Relaxed structures from a DFT study of interstitial Fe in BN (P63/mmc)

They can include metastable forms and reference structures, such as a clean host or a free molecule. Learned potentials proposed many of the starting structures, and made any amorphous part.

A periodic cell (B100FeN100, charge +1, net moment 3 μB), relaxed in r2SCAN+rVV10:
201
Lattice="12.5026 0 0 6.2513 10.8276 0 0 0 13.0573" pbc="T T T"
Fe 0 0 -0.001
N 6.252 0.718 1.636
B 5.006 1.444 1.642
B 7.498 1.443 1.642
N 5.002 2.885 1.634
N 7.503 2.885 1.634
B 3.755 3.61 1.642
B 6.252 3.607 1.633
B 8.749 3.61 1.642
N 3.75 5.051 1.636
N 6.252 5.051 1.633
N 8.754 5.051 1.635
N 11.253 5.052 1.648
N 13.754 5.051 1.648
B 5.001 5.768 1.641
B 7.503 5.768 1.641
B 10.004 5.773 1.642
B 12.504 5.775 1.648
B 15.003 5.773 1.642
N 10.004 7.216 1.647
N 12.504 7.216 1.641
N 15.004 7.216 1.647
B 11.255 7.937 1.647
B 13.752 7.937 1.647
N 11.254 9.382 1.647
N 13.753 9.381 1.647
B 12.504 10.102 1.642
N 3.752 0.72 1.664
N 8.753 0.72 1.664
B 2.518 1.451 1.698
B 9.986 1.451 1.698
N 2.502 2.885 1.665
N 10.003 2.886 1.665
N 12.504 2.897 1.728
B 11.25 3.616 1.683
B 13.758 3.615 1.683
N 5.002 7.216 1.662
N 7.503 7.216 1.662
B 6.253 7.919 1.696
B 8.758 7.931 1.681
B 16.249 7.931 1.681
N 8.763 9.376 1.726
N 16.244 9.376 1.725
B 10.012 10.103 1.682
B 14.995 10.102 1.681
N 1.254 0.721 1.768
N 11.251 0.721 1.768
B 12.504 1.47 1.792
N 6.252 9.379 1.766
B 7.527 10.089 1.79
B 17.48 10.089 1.79
B 1.252 0.722 4.926
B 3.752 0.721 4.914
B 6.252 0.722 4.906
B 8.751 0.721 4.913
B 11.252 0.722 4.926
N 2.5 1.443 4.915
N 5.001 1.443 4.905
N 7.502 1.443 4.905
N 10.002 1.443 4.915
N 12.503 1.443 4.921
B 2.501 2.888 4.914
B 5.002 2.887 4.905
B 7.502 2.887 4.905
B 10.002 2.888 4.914
B 12.503 2.889 4.919
N 3.751 3.609 4.905
N 6.251 3.609 4.901
N 8.752 3.609 4.905
N 11.252 3.609 4.912
N 13.753 3.609 4.912
B 3.751 5.053 4.906
B 6.252 5.052 4.905
B 8.752 5.053 4.906
B 11.253 5.053 4.909
B 13.753 5.053 4.909
N 5.001 5.774 4.904
N 7.502 5.774 4.904
N 10.002 5.774 4.904
N 12.503 5.774 4.905
N 15.003 5.774 4.904
B 5.001 7.217 4.913
B 7.502 7.217 4.913
B 10.003 7.218 4.908
B 12.503 7.218 4.905
B 15.002 7.218 4.908
N 6.252 7.94 4.914
N 8.752 7.94 4.912
N 11.252 7.94 4.904
N 13.753 7.94 4.904
N 16.253 7.94 4.912
B 6.252 9.382 4.926
B 8.754 9.382 4.919
B 11.253 9.383 4.908
B 13.752 9.383 4.908
B 16.252 9.382 4.919
N 7.502 10.105 4.92
N 10.002 10.105 4.912
N 12.503 10.105 4.904
N 15.003 10.105 4.912
N 17.504 10.105 4.92
N 1.25 0.722 8.136
N 3.751 0.722 8.145
N 8.752 0.722 8.145
N 11.252 0.722 8.136
B 2.502 1.445 8.138
B 5.002 1.445 8.148
B 7.5 1.445 8.148
B 10 1.445 8.138
B 12.502 1.445 8.131
N 2.501 2.888 8.145
N 10.002 2.888 8.145
N 12.502 2.888 8.142
B 3.751 3.61 8.148
B 8.751 3.61 8.148
B 11.251 3.611 8.143
B 13.753 3.611 8.143
B 5.001 5.774 8.148
B 7.501 5.774 8.148
N 5.001 7.219 8.144
N 7.502 7.219 8.144
B 6.251 7.938 8.137
B 8.752 7.939 8.143
B 16.253 7.939 8.143
N 6.251 9.384 8.136
N 8.752 9.384 8.142
N 16.253 9.384 8.142
B 7.502 10.106 8.131
B 10.003 10.106 8.143
B 15.002 10.106 8.143
B 17.502 10.106 8.131
N 6.251 0.722 8.152
N 5.001 2.888 8.152
N 7.501 2.888 8.152
B 6.251 3.61 8.152
N 3.75 5.053 8.152
N 6.251 5.053 8.152
N 8.752 5.053 8.152
N 11.252 5.053 8.152
N 13.753 5.053 8.152
B 10.002 5.775 8.151
B 12.502 5.776 8.152
B 15.003 5.775 8.151
N 10.002 7.219 8.152
N 12.502 7.219 8.155
N 15.003 7.219 8.152
B 11.252 7.941 8.152
B 13.752 7.94 8.152
N 11.252 9.384 8.152
N 13.753 9.384 8.152
B 12.502 10.106 8.151
B 1.274 0.738 11.267
B 11.227 0.738 11.267
N 12.502 1.449 11.291
N 2.51 1.452 11.331
N 9.991 1.452 11.331
N 6.25 7.931 11.328
B 6.251 9.358 11.265
N 7.503 10.106 11.289
N 17.5 10.106 11.288
B 3.759 0.725 11.375
B 6.25 0.725 11.415
B 8.742 0.725 11.375
N 5.001 1.446 11.41
N 7.5 1.446 11.409
B 2.505 2.897 11.376
B 5.002 2.891 11.41
B 7.499 2.89 11.41
B 9.996 2.897 11.376
B 12.502 2.909 11.361
N 3.75 3.612 11.41
N 6.25 3.611 11.416
N 8.75 3.612 11.41
N 11.252 3.612 11.395
N 13.752 3.612 11.395
B 3.751 5.054 11.415
B 6.25 5.053 11.409
B 8.75 5.054 11.415
B 11.251 5.06 11.416
B 13.753 5.059 11.416
N 5 5.776 11.408
N 7.5 5.776 11.409
N 10 5.776 11.422
N 12.502 5.776 11.424
N 15.004 5.776 11.421
B 4.997 7.213 11.373
B 7.504 7.212 11.374
B 10.005 7.218 11.415
B 12.502 7.22 11.424
B 14.999 7.218 11.414
N 8.751 7.942 11.392
N 11.251 7.943 11.423
N 13.752 7.942 11.423
N 16.252 7.942 11.392
B 8.768 9.376 11.358
B 11.256 9.384 11.415
B 13.748 9.384 11.414
B 16.236 9.377 11.358
N 10.002 10.108 11.393
N 12.502 10.11 11.421
N 15.001 10.107 11.392

A periodic cell (B100FeN100, charge -1, net moment 1 μB), relaxed in r2SCAN+rVV10:
201
Lattice="12.5026 0 0 6.2513 10.8276 0 0 0 13.0573" pbc="T T T"
N 1.253 0.727 1.617
N 3.753 0.727 1.629
N 6.253 0.727 1.633
N 8.755 0.727 1.622
N 11.255 0.727 1.612
B 2.503 1.449 1.629
B 5.004 1.45 1.642
B 10.004 1.449 1.619
B 12.505 1.449 1.617
B 7.504 1.451 1.642
N 2.503 2.892 1.629
N 5.003 2.893 1.647
N 7.504 2.892 1.632
N 10.005 2.892 1.606
N 12.505 2.892 1.61
B 3.754 3.615 1.641
B 8.753 3.614 1.631
B 11.253 3.613 1.61
B 13.755 3.614 1.622
N 3.753 5.058 1.633
N 6.253 5.058 1.633
N 8.754 5.058 1.608
N 11.255 5.058 1.602
N 13.755 5.058 1.618
B 5.005 5.779 1.642
B 7.503 5.779 1.632
B 10.002 5.779 1.608
B 12.504 5.779 1.614
B 15.006 5.779 1.629
N 5.004 7.224 1.624
N 7.503 7.225 1.609
N 10.004 7.224 1.603
N 12.505 7.223 1.613
N 15.005 7.224 1.622
B 6.254 7.945 1.621
B 8.753 7.945 1.612
B 11.254 7.945 1.615
B 13.755 7.945 1.623
B 16.257 7.945 1.626
N 6.254 9.39 1.613
N 8.754 9.39 1.612
N 11.254 9.389 1.619
N 13.755 9.389 1.622
N 16.256 9.389 1.618
B 7.503 10.111 1.618
B 10.004 10.111 1.624
B 12.505 10.112 1.63
B 15.006 10.112 1.626
B 17.506 10.111 1.619
B 6.255 3.615 1.651
N 8.785 3.63 4.723
B 8.767 5.069 4.719
N 7.529 5.804 4.732
B 8.752 0.729 4.848
N 7.512 1.428 4.848
N 10.01 1.454 4.847
B 5.004 2.897 4.849
B 10.008 2.907 4.79
N 6.251 3.617 4.761
N 11.268 3.622 4.814
B 11.262 5.065 4.812
N 10.021 5.793 4.76
B 7.515 7.225 4.796
B 10.011 7.232 4.813
N 8.765 7.959 4.815
B 1.256 0.733 4.885
B 3.761 0.734 4.887
B 6.269 0.729 4.86
B 11.253 0.734 4.868
N 2.507 1.455 4.892
N 5.008 1.45 4.871
N 12.509 1.454 4.875
B 2.509 2.901 4.891
B 12.51 2.9 4.862
N 3.753 3.623 4.878
N 13.76 3.621 4.885
B 3.76 5.076 4.873
B 13.759 5.066 4.877
N 4.987 5.803 4.866
N 12.511 5.787 4.862
N 15.002 5.788 4.877
B 5.001 7.226 4.86
B 12.508 7.229 4.868
B 15.006 7.23 4.875
N 13.755 7.949 4.878
N 6.258 7.953 4.855
N 11.261 7.952 4.86
N 16.252 7.954 4.866
B 6.255 9.39 4.871
B 8.759 9.396 4.861
B 11.259 9.394 4.872
B 13.758 9.392 4.869
B 16.256 9.393 4.866
N 7.507 10.117 4.875
N 10.009 10.117 4.881
N 12.507 10.109 4.866
N 15.008 10.109 4.858
N 17.508 10.116 4.875
B 7.52 2.897 4.998
B 6.264 5.073 5.006
Fe 6.746 3.892 6.657
N 1.246 0.714 8.142
N 11.249 0.715 8.121
B 9.998 1.44 8.136
B 12.498 1.437 8.124
N 9.999 2.88 8.143
N 12.498 2.881 8.125
B 11.246 3.602 8.123
N 11.252 5.047 8.134
B 12.502 5.768 8.134
N 10.002 7.214 8.139
N 12.503 7.213 8.139
N 15.004 7.211 8.149
B 6.251 7.931 8.144
B 8.748 7.931 8.131
B 11.251 7.935 8.136
B 13.754 7.935 8.137
B 16.255 7.931 8.137
N 6.249 9.377 8.126
N 8.749 9.376 8.131
N 13.752 9.38 8.149
N 16.252 9.377 8.121
B 7.499 10.098 8.128
B 15.001 10.104 8.136
B 17.502 10.099 8.118
N 3.743 0.711 8.216
N 8.746 0.72 8.163
B 2.495 1.435 8.189
N 2.492 2.878 8.215
B 8.745 3.601 8.24
B 13.748 3.602 8.157
N 13.752 5.046 8.156
B 7.496 5.766 8.249
B 10.001 5.769 8.162
B 15.005 5.766 8.186
N 5.001 7.207 8.169
N 7.499 7.212 8.155
N 11.251 9.378 8.159
B 9.998 10.097 8.16
B 12.501 10.104 8.188
N 6.245 0.714 8.284
B 4.989 1.431 8.326
B 7.496 1.441 8.274
B 3.738 3.596 8.325
N 3.746 5.043 8.283
N 8.756 5.051 8.254
B 5.001 5.763 8.277
N 4.968 2.863 8.478
N 7.503 2.881 8.463
B 6.225 3.589 8.544
N 6.251 5.049 8.468
B 1.252 0.731 11.421
B 8.753 0.732 11.447
B 11.253 0.732 11.416
N 2.502 1.452 11.442
N 10.003 1.453 11.432
N 12.504 1.453 11.414
B 10.002 2.897 11.442
B 12.503 2.897 11.419
N 11.253 3.619 11.425
N 13.754 3.618 11.427
B 11.253 5.063 11.426
B 13.754 5.062 11.429
N 10.004 5.784 11.439
N 12.504 5.784 11.42
N 15.004 5.784 11.44
B 5.002 7.227 11.443
B 7.503 7.226 11.444
B 10.004 7.227 11.431
B 12.504 7.228 11.423
B 15.005 7.228 11.429
N 6.252 7.949 11.433
N 8.753 7.949 11.43
N 11.254 7.949 11.427
N 13.755 7.95 11.424
N 16.254 7.95 11.427
B 6.253 9.393 11.418
B 8.754 9.393 11.426
B 11.255 9.393 11.438
B 13.755 9.393 11.435
B 16.255 9.393 11.421
N 7.503 10.114 11.418
N 10.004 10.114 11.439
N 15.005 10.115 11.431
N 17.505 10.115 11.414
B 3.753 0.731 11.457
B 6.254 0.731 11.476
N 5.003 1.452 11.491
N 7.503 1.453 11.482
B 2.502 2.897 11.45
B 5.003 2.896 11.503
B 7.503 2.897 11.494
N 3.752 3.619 11.485
N 6.252 3.618 11.52
N 8.753 3.619 11.474
B 3.752 5.062 11.467
B 6.253 5.062 11.491
B 8.753 5.062 11.462
N 5.002 5.784 11.475
N 7.503 5.784 11.473
N 12.505 10.114 11.452

A periodic cell (B48FeN48, charge +2, net moment 4 μB), relaxed in HSE06:
97
Lattice="3.7508 -6.4965 6.5286 -7.5016 0 6.5286 -5.001 -8.662 0" pbc="T T T"
B -1.246 -5.055 1.633
N -6.247 -7.943 1.745
N -3.756 -7.946 1.741
B -2.477 -7.207 1.686
N -5.001 -5.764 1.749
N -2.5 -5.776 1.66
B -3.745 -5.045 1.694
N -3.751 -3.609 1.666
N -1.249 -3.607 1.65
B -2.504 -2.896 1.692
B 0.001 -2.911 1.662
N 0.001 -1.433 1.714
B -3.711 -9.403 1.849
B -5.002 -7.18 1.835
N -2.51 -1.448 1.754
B -1.287 -0.738 1.838
B -3.759 -12.259 4.849
B -8.74 -7.941 4.841
B -0.017 -5.774 4.835
N 1.238 -5.045 4.763
B -6.246 -3.618 4.843
B -4.98 -1.456 4.845
N -5.003 -11.546 4.893
N -2.501 -11.549 4.888
B -7.499 -10.109 4.907
B -5.002 -10.104 4.921
B -2.501 -10.1 4.916
N -8.753 -9.383 4.875
N -6.252 -9.383 4.907
N -3.751 -9.383 4.912
N -1.25 -9.383 4.918
B -6.25 -7.939 4.915
B -3.751 -7.938 4.928
B -1.257 -7.94 4.907
N -7.5 -7.218 4.882
N -5.001 -7.218 4.913
N -2.502 -7.218 4.916
N -0.002 -7.217 4.866
B -7.5 -5.774 4.874
B -5 -5.774 4.912
B -2.505 -5.775 4.913
N -6.251 -5.052 4.886
N -3.752 -5.052 4.917
N -1.254 -5.052 4.888
B -3.747 -3.612 4.907
B -1.253 -3.609 4.901
N -5.002 -2.885 4.874
N -2.501 -2.887 4.913
Fe 3.75 -6.495 6.527
N -6.252 -12.27 8.14
B -5.005 -11.545 8.147
N -5.001 -10.105 8.137
B -6.248 -9.382 8.141
B -3.753 -9.383 8.142
N -6.251 -7.938 8.138
N -3.752 -7.939 8.141
B -7.496 -7.216 8.147
B -5.002 -7.218 8.126
B -2.503 -7.217 8.139
N -7.502 -5.774 8.135
N -5.002 -5.774 8.142
N -2.501 -5.773 8.147
B -6.252 -5.056 8.137
B -3.751 -5.053 8.133
B -1.254 -5.047 8.147
B -3.773 -13.7 8.209
N -3.751 -12.271 8.179
B -7.5 -11.547 8.153
B -2.506 -11.539 8.211
N -7.499 -10.104 8.165
N -2.501 -10.104 8.168
B -8.736 -9.383 8.219
B -1.252 -9.383 8.18
N -8.751 -7.94 8.188
N -1.253 -7.939 8.172
B -0.013 -7.216 8.213
N 0 -5.774 8.179
N -6.251 -3.607 8.166
N -3.75 -3.61 8.161
B -4.994 -2.898 8.205
N -9.991 -10.111 8.29
B -7.466 -14.418 11.215
B -3.751 -7.977 11.218
B -5.042 -5.753 11.204
N -8.754 -13.724 11.339
N -6.242 -13.708 11.299
N -3.752 -9.392 11.305
N -4.997 -7.211 11.312
N -2.506 -7.213 11.309
B -6.249 -12.26 11.362
B -8.754 -12.245 11.391
N -7.504 -11.549 11.404
N -5.002 -11.548 11.387
B -7.507 -10.102 11.421
B -5.008 -10.111 11.36
N -6.253 -9.38 11.393
B -6.276 -7.949 11.368

A periodic cell (B48FeN48, charge +1, net moment 3 μB), relaxed in HSE06:
97
Lattice="3.7508 -6.4965 6.5286 -7.5016 0 6.5286 -5.001 -8.662 0" pbc="T T T"
Fe -5.002 -8.663 0.008
B -1.247 -5.058 1.643
B -2.483 -7.213 1.694
N -5.002 -5.765 1.727
N -2.5 -5.777 1.665
B -3.749 -5.05 1.686
N -3.752 -3.612 1.664
N -1.25 -3.613 1.659
B -2.504 -2.896 1.681
B 0.002 -2.909 1.686
N -2.511 -1.453 1.721
B -3.724 -9.402 1.789
N -6.254 -7.942 1.767
N -3.748 -7.943 1.768
B -5.001 -7.193 1.792
N 0.001 -1.45 1.763
B -1.275 -0.739 1.788
N 1.237 -5.044 4.824
B -3.758 -12.263 4.879
N -5.004 -11.546 4.91
N -2.503 -11.547 4.897
B -7.5 -10.106 4.915
B -5.003 -10.103 4.931
B -2.503 -10.101 4.924
N -8.752 -9.382 4.887
N -6.252 -9.382 4.924
N -3.752 -9.382 4.931
N -1.251 -9.382 4.923
B -8.745 -7.938 4.873
B -6.251 -7.939 4.925
B -3.751 -7.939 4.935
B -1.255 -7.939 4.916
N -7.5 -7.217 4.9
N -5.001 -7.218 4.926
N -2.502 -7.217 4.924
N -0.002 -7.216 4.885
B -7.501 -5.774 4.894
B -5.001 -5.775 4.918
B -2.503 -5.774 4.918
B -0.011 -5.771 4.871
N -6.251 -5.054 4.898
N -3.752 -5.053 4.917
N -1.254 -5.051 4.903
B -6.249 -3.616 4.866
B -3.749 -3.611 4.908
B -1.254 -3.607 4.912
N -5.001 -2.887 4.881
N -2.502 -2.886 4.916
B -4.986 -1.453 4.853
N -3.752 -7.942 8.149
B -5.002 -7.222 8.139
B -2.502 -7.222 8.149
N -5 -5.778 8.143
B -3.749 -5.057 8.144
B -3.767 -13.708 8.221
N -6.25 -12.275 8.158
N -3.752 -12.273 8.193
B -7.499 -11.554 8.163
B -5.004 -11.549 8.166
B -2.504 -11.544 8.209
N -9.99 -10.116 8.25
N -7.499 -10.11 8.172
N -5.001 -10.108 8.157
N -2.502 -10.106 8.177
B -8.742 -9.389 8.204
B -6.25 -9.387 8.157
B -3.752 -9.385 8.157
B -1.252 -9.386 8.181
N -8.751 -7.944 8.189
N -6.251 -7.944 8.15
N -1.252 -7.943 8.174
B -7.498 -7.221 8.159
B -0.008 -7.222 8.202
N -7.502 -5.778 8.152
N -2.501 -5.779 8.15
N -0.001 -5.778 8.187
B -6.25 -5.06 8.15
B -1.253 -5.054 8.159
N -6.25 -3.614 8.177
N -3.749 -3.615 8.165
B -4.995 -2.897 8.196
B -7.478 -14.421 11.286
N -8.754 -13.711 11.31
N -3.751 -9.395 11.347
B -3.752 -7.967 11.282
N -5.005 -7.218 11.306
N -2.499 -7.219 11.307
B -5.029 -5.759 11.285
N -6.242 -13.708 11.354
B -8.754 -12.252 11.388
B -6.249 -12.265 11.393
N -7.503 -11.548 11.415
N -5.001 -11.549 11.411
B -7.506 -10.103 11.431
B -5.004 -10.111 11.389
N -6.252 -9.383 11.409
B -6.27 -7.948 11.38

A periodic cell (B48FeN48, net moment 2 μB), relaxed in HSE06:
97
Lattice="3.7508 -6.4965 6.5286 -7.5016 0 6.5286 -5.001 -8.662 0" pbc="T T T"
N -2.502 -5.772 1.64
B -1.249 -5.053 1.629
N -3.752 -3.606 1.64
N -1.252 -3.61 1.642
B -3.738 -9.391 1.694
N -6.256 -7.936 1.732
N -3.745 -7.938 1.731
B -5.001 -7.203 1.691
B -2.491 -7.213 1.664
N -5.002 -5.761 1.67
B -3.753 -5.047 1.651
B -2.505 -2.886 1.653
B 0 -2.898 1.666
N 0 -1.45 1.734
N -2.513 -1.448 1.672
B -1.262 -0.728 1.694
B -3.757 -12.267 4.88
N -5.006 -11.547 4.901
N -2.503 -11.546 4.89
B -7.502 -10.104 4.905
B -5.003 -10.104 4.912
B -2.504 -10.103 4.908
N -8.752 -9.382 4.889
N -6.251 -9.383 4.917
N -3.753 -9.381 4.919
N -1.251 -9.383 4.909
B -8.749 -7.936 4.878
B -6.251 -7.94 4.909
B -3.752 -7.939 4.916
B -1.254 -7.94 4.907
N -7.499 -7.218 4.898
N -5.001 -7.219 4.916
N -2.502 -7.216 4.912
N -0.005 -7.215 4.889
B -7.499 -5.776 4.892
B -5.002 -5.776 4.907
B -2.504 -5.773 4.907
B -0.006 -5.769 4.878
N -6.25 -5.054 4.897
N -3.753 -5.052 4.906
N -1.255 -5.051 4.897
N 1.237 -5.044 4.853
B -6.254 -3.612 4.876
B -3.751 -3.609 4.9
B -1.255 -3.607 4.901
N -5.002 -2.889 4.885
N -2.503 -2.884 4.906
B -4.994 -1.449 4.859
Fe 3.75 -6.496 6.527
N -6.25 -12.27 8.147
N -5.001 -10.105 8.148
B -6.249 -9.383 8.147
B -3.752 -9.38 8.147
N -6.253 -7.939 8.142
N -3.752 -7.938 8.138
B -7.502 -7.218 8.148
B -5.002 -7.218 8.138
B -2.502 -7.216 8.144
N -7.501 -5.774 8.146
N -5.001 -5.775 8.135
N -2.5 -5.773 8.137
B -6.249 -5.053 8.146
B -3.75 -5.054 8.141
B -1.25 -5.051 8.148
B -3.759 -13.708 8.194
N -3.749 -12.267 8.168
B -7.499 -11.549 8.152
B -5 -11.548 8.153
B -2.499 -11.541 8.177
N -9.99 -10.113 8.2
N -7.497 -10.106 8.156
N -2.503 -10.099 8.156
B -8.747 -9.388 8.175
B -1.252 -9.381 8.162
N -8.751 -7.942 8.165
N -1.255 -7.939 8.156
B -0.005 -7.22 8.175
N -0.001 -5.774 8.164
N -6.249 -3.61 8.164
N -3.747 -3.611 8.152
B -4.994 -2.89 8.173
N -8.753 -13.707 11.319
N -5.008 -7.22 11.322
N -2.496 -7.22 11.321
B -7.49 -14.429 11.36
N -6.241 -13.707 11.382
B -8.754 -12.259 11.389
B -6.248 -12.269 11.402
N -4.998 -11.551 11.414
N -7.501 -11.547 11.413
B -7.502 -10.103 11.426
B -5 -10.111 11.403
N -6.251 -9.383 11.414
N -3.753 -9.395 11.383
B -3.752 -7.953 11.362
B -6.263 -7.943 11.39
B -5.015 -5.766 11.359

A periodic cell (B48FeN48, charge -1, net moment 1 μB), relaxed in HSE06:
97
Lattice="3.7508 -6.4965 6.5286 -7.5016 0 6.5286 -5.001 -8.662 0" pbc="T T T"
B -1.274 -0.733 1.522
B -3.738 -9.381 1.743
B -2.494 -7.21 1.748
N -4.999 -5.764 1.707
N -2.493 -5.764 1.703
B -3.749 -5.048 1.694
B -1.245 -5.04 1.66
N -3.757 -3.611 1.678
N -1.244 -3.599 1.657
B -2.509 -2.881 1.694
B 0.012 -2.878 1.66
N -2.533 -1.46 1.73
N 0.025 -1.438 1.729
N -6.239 -7.921 1.75
N -3.727 -7.925 1.842
B -4.998 -7.209 1.759
B -0.003 -5.76 4.849
N 1.223 -5.028 4.808
B -3.758 -12.264 4.86
N -5.006 -11.536 4.89
N -2.498 -11.545 4.884
B -7.499 -10.099 4.902
B -5 -10.097 4.902
B -2.494 -10.103 4.907
N -8.748 -9.379 4.901
N -6.249 -9.378 4.916
N -3.745 -9.38 4.915
N -1.244 -9.378 4.912
B -8.746 -7.936 4.905
B -6.246 -7.937 4.908
B -3.743 -7.937 4.916
B -1.242 -7.932 4.906
N -7.494 -7.217 4.912
N -4.993 -7.218 4.917
N -2.494 -7.212 4.924
N 0.003 -7.21 4.859
B -7.498 -5.776 4.896
B -4.997 -5.776 4.907
B -2.501 -5.768 4.91
N -6.245 -5.061 4.889
N -3.751 -5.048 4.911
N -1.258 -5.043 4.889
B -6.253 -3.617 4.852
B -3.752 -3.603 4.898
B -1.252 -3.601 4.895
N -5 -2.885 4.873
N -2.501 -2.881 4.907
B -4.999 -1.439 4.857
Fe 3.413 -6.704 6.375
N -6.247 -12.271 8.145
B -7.496 -11.548 8.147
B -4.998 -11.548 8.15
N -5.001 -10.105 8.137
B -6.247 -9.38 8.144
B -3.751 -9.381 8.141
N -6.249 -7.937 8.139
N -3.752 -7.939 8.125
B -4.999 -7.215 8.135
B -2.503 -7.219 8.149
N -4.996 -5.772 8.122
N -2.496 -5.774 8.139
B -3.745 -5.053 8.135
B -6.244 -5.048 8.149
N -3.743 -3.609 8.141
B -3.741 -13.711 8.198
N -3.749 -12.267 8.173
B -2.497 -11.546 8.183
N -9.986 -10.105 8.216
N -7.494 -10.104 8.156
N -2.504 -10.104 8.155
B -8.743 -9.38 8.195
B -1.253 -9.384 8.18
N -8.742 -7.936 8.213
N -1.261 -7.943 8.18
B -7.498 -7.212 8.169
B -0.003 -7.229 8.21
N -7.495 -5.768 8.163
N 0.006 -5.776 8.176
B -1.241 -5.056 8.152
N -6.241 -3.605 8.158
B -4.991 -2.883 8.167
N -5.009 -7.22 11.131
N -8.742 -13.705 11.311
N -3.745 -9.417 11.321
B -6.246 -7.934 11.324
N -2.491 -7.213 11.303
B -7.491 -14.429 11.372
N -6.237 -13.708 11.423
B -8.746 -12.267 11.393
B -6.245 -12.272 11.425
N -4.997 -11.554 11.413
N -7.495 -11.544 11.425
B -7.493 -10.1 11.423
B -4.993 -10.112 11.37
N -6.246 -9.382 11.381
B -3.76 -7.959 11.353
B -5.023 -5.77 11.368

A periodic cell (B48FeN48, charge -2), relaxed in HSE06:
97
Lattice="3.7508 -6.4965 6.5286 -7.5016 0 6.5286 -5.001 -8.662 0" pbc="T T T"
B -3.757 -9.375 1.613
B -5.002 -7.235 1.596
B -2.491 -7.21 1.642
N -4.996 -5.772 1.558
N -2.488 -5.763 1.631
B -3.752 -5.057 1.612
N -3.725 -7.926 1.689
B -1.241 -5.035 1.651
N -3.758 -3.619 1.676
N -1.245 -3.598 1.706
B 0.009 -2.867 1.682
B -1.306 -0.754 1.704
N -6.243 -7.937 1.81
B -2.515 -2.889 1.777
N 0.012 -1.434 1.809
N -2.556 -1.477 1.93
N -2.499 -11.543 4.847
B -8.748 -7.937 4.845
B -5.003 -1.429 4.798
B -3.758 -12.273 4.87
N -5.011 -11.54 4.89
B -7.504 -10.103 4.887
B -5.004 -10.103 4.895
B -2.495 -10.108 4.889
N -8.742 -9.377 4.859
N -6.252 -9.383 4.916
N -3.75 -9.384 4.908
N -1.245 -9.379 4.92
B -6.249 -7.943 4.891
B -3.747 -7.943 4.903
B -1.238 -7.932 4.943
N -7.495 -7.22 4.883
N -4.998 -7.222 4.904
N -2.5 -7.216 4.919
B -7.5 -5.778 4.879
B -5.003 -5.78 4.889
B -2.505 -5.772 4.91
B 0.005 -5.76 4.925
N -6.248 -5.064 4.876
N -3.756 -5.053 4.898
N -1.262 -5.047 4.908
N 1.228 -5.028 4.892
B -6.26 -3.613 4.871
B -3.762 -3.604 4.891
B -1.257 -3.606 4.902
N -5.002 -2.886 4.862
N -2.507 -2.886 4.909
N 0.001 -7.208 4.972
Fe 3.173 -6.824 6.564
N -6.238 -12.267 8.128
N -3.74 -12.271 8.13
B -7.486 -11.541 8.119
B -4.985 -11.547 8.13
B -2.487 -11.549 8.113
N -9.985 -10.097 8.097
N -7.485 -10.096 8.121
N -4.99 -10.101 8.134
N -2.499 -10.103 8.137
B -8.742 -9.376 8.119
B -6.237 -9.374 8.14
B -3.742 -9.375 8.148
N -8.734 -7.93 8.148
N -6.239 -7.93 8.149
N -3.747 -7.932 8.145
N -4.988 -5.762 8.136
N -2.488 -5.768 8.147
B -3.736 -5.043 8.146
N -6.238 -3.595 8.14
N -3.735 -3.599 8.112
B -4.986 -2.871 8.114
B -3.734 -13.722 8.199
B -1.249 -9.384 8.182
N -1.26 -7.943 8.203
B -7.489 -7.206 8.155
B -4.99 -7.205 8.158
B -2.497 -7.213 8.175
N -7.488 -5.762 8.159
N 0.008 -5.779 8.219
B -1.232 -5.053 8.16
B -6.237 -5.036 8.153
B -0.008 -7.233 8.298
B -7.492 -14.428 11.248
N -8.723 -13.683 11.197
N -2.465 -7.205 11.217
N -6.235 -13.704 11.318
B -8.738 -12.272 11.302
N -4.995 -7.21 11.284
B -6.243 -12.266 11.362
N -4.993 -11.553 11.404
N -7.488 -11.535 11.357
B -7.484 -10.096 11.439
B -4.985 -10.103 11.44
N -3.741 -9.41 11.421
N -6.24 -9.38 11.491
B -6.22 -7.918 11.513
B -3.733 -7.926 11.549
B -4.979 -5.759 11.546
